NbCo3 (Pmmn)

The starting structure is a calculated one from the Alexandria database (agm002144045).

Structure relaxed by PBEsol in the program GPAW. Also run on that structure: r2SCAN (VASP) and OFR2 (VASP). Relaxed separately: the machine-learned potential MACE-MPA-0.

Computing times, on virtual CPUs of a shared Intel Xeon server
Method | k-points | One run
PBEsol (GPAW) | 9×8×9 | 5.9 min on 8 CPUs
r2SCAN (VASP) | 9×8×9 | not given
OFR2 (VASP) | 9×8×9 | not given
TM (VASP) | 9×8×9 | not given
MACE-MPA-0 | n/a | under 1 s on 1 CPU
PBEsol+DMFT (w2dynamics) | 8×8×8 | not given
One run is the wall time to compute the 8-atom cell from scratch, at fixed geometry with those k-points, plus any analysis of its bands, orbitals and charges, which differs between methods. DMFT's k-points and times are for primitive cells, which can have fewer atoms, and one run covers its bands and all the iterations of its loop.

OFR2 is an orbital-free form of r2SCAN, made for metals, which takes the density's Laplacian in place of the kinetic energy density. The density of states is a broadened average over interpolated bands, and can be 20% or more from the value at the Fermi level itself. The spins were started parallel, and another order may lie lower.

The crystal is orthorhombic (Pmmn). Its primitive cell in POSCAR format:
NbCo3
1.0
4.0771 0 0
0 5.1041 0
0 0 4.5011
Co Nb
6 2
Direct
0.5 0 0.1943
0 0.5 0.8057
0.5 0.2541 0.6571
0 0.2459 0.3429
0.5 0.7459 0.6571
0 0.7541 0.3429
0.5 0.5 0.1525
0 0 0.8475

Property | Method and value
Formation energy (eV/atom) | PBEsol gives −0.165, MACE-MPA-0 gives −0.100
Spin moment per atom (μB) | PBEsol gives 0.38, r2SCAN gives 0.58, OFR2 gives 0.45
Volume per atom (Å³) | PBEsol gives 11.71, MACE-MPA-0 gives 12.32
Bulk modulus (GPa) | MACE-MPA-0 gives 219
Density of states at E_F (states/eV per atom) | PBEsol gives 1.26, r2SCAN gives 0.92, OFR2 gives 1.00

It has no band gap in PBEsol, and the states at the Fermi level are mainly Co d. In Quantum ESPRESSO, PBEsol gives a spin moment per atom of 0.44 μB. Dynamical mean-field theory (PBEsol+DMFT in w2dynamics; U = 7.3 eV and J = 0.88 eV on Co d; U = 3 eV and J = 0.48 eV on Nb d) describes the paramagnet at 600 K. Such results depend on U and J. The paramagnet is a Fermi liquid. It has a mass enhancement of 1.6 and no large unscreened d moment.

At 0 K, MACE-MPA-0 finds no imaginary vibration in a supercell of 64 atoms.